Relaxed structures: SrPbZrTiO6

Biaxial strain was applied to SrPbZrTiO6 in the (001) plane. Positive strain is tensile. The atoms and the rest of the lattice relaxed, so that the only stress is the imposed one.

SrPbZrTiO6 (F-43m), +1.2% biaxial strain in the (001) plane, relaxed in PBE (Quantum ESPRESSO):
{"group": "I-4m2", "cell": {"a": 5.815, "c": 8.065}, "sites": [["O", "4e", 0, 0, 0.2578], ["O", "8g", 0.2432, 0.2432, 0.5], ["Pb", "2d", 0, 0.5, 0.75], ["Sr", "2c", 0, 0.5, 0.25], ["Ti", "2b", 0, 0, 0.5], ["Zr", "2a", 0, 0, 0]]}

SrPbZrTiO6 (F-43m), +2.4% biaxial strain in the (001) plane, relaxed in PBE (Quantum ESPRESSO):
{"group": "I-4m2", "cell": {"a": 5.884, "c": 8.01}, "sites": [["O", "4e", 0, 0, 0.2584], ["O", "8g", 0.2436, 0.2436, 0.5], ["Pb", "2c", 0, 0.5, 0.25], ["Sr", "2d", 0, 0.5, 0.75], ["Ti", "2b", 0, 0, 0.5], ["Zr", "2a", 0, 0, 0]]}

SrPbZrTiO6 (F-43m), +3.6% biaxial strain in the (001) plane, relaxed in PBE (Quantum ESPRESSO):
{"group": "I-4m2", "cell": {"a": 5.953, "c": 7.961}, "sites": [["O", "4e", 0, 0, 0.259], ["O", "8g", 0.2441, 0.2441, 0.5], ["Pb", "2c", 0, 0.5, 0.25], ["Sr", "2d", 0, 0.5, 0.75], ["Ti", "2b", 0, 0, 0.5], ["Zr", "2a", 0, 0, 0]]}

SrPbZrTiO6 (F-43m), +3.6% biaxial strain in the (001) plane, other dimensions held, relaxed in PBE (Quantum ESPRESSO):
{"group": "I-4m2", "cell": {"a": 5.953, "c": 8.126}, "sites": [["O", "4e", 0, 0, 0.2585], ["O", "8g", 0.2439, 0.2439, 0.5], ["Pb", "2c", 0, 0.5, 0.25], ["Sr", "2d", 0, 0.5, 0.75], ["Ti", "2b", 0, 0, 0.5], ["Zr", "2a", 0, 0, 0]]}
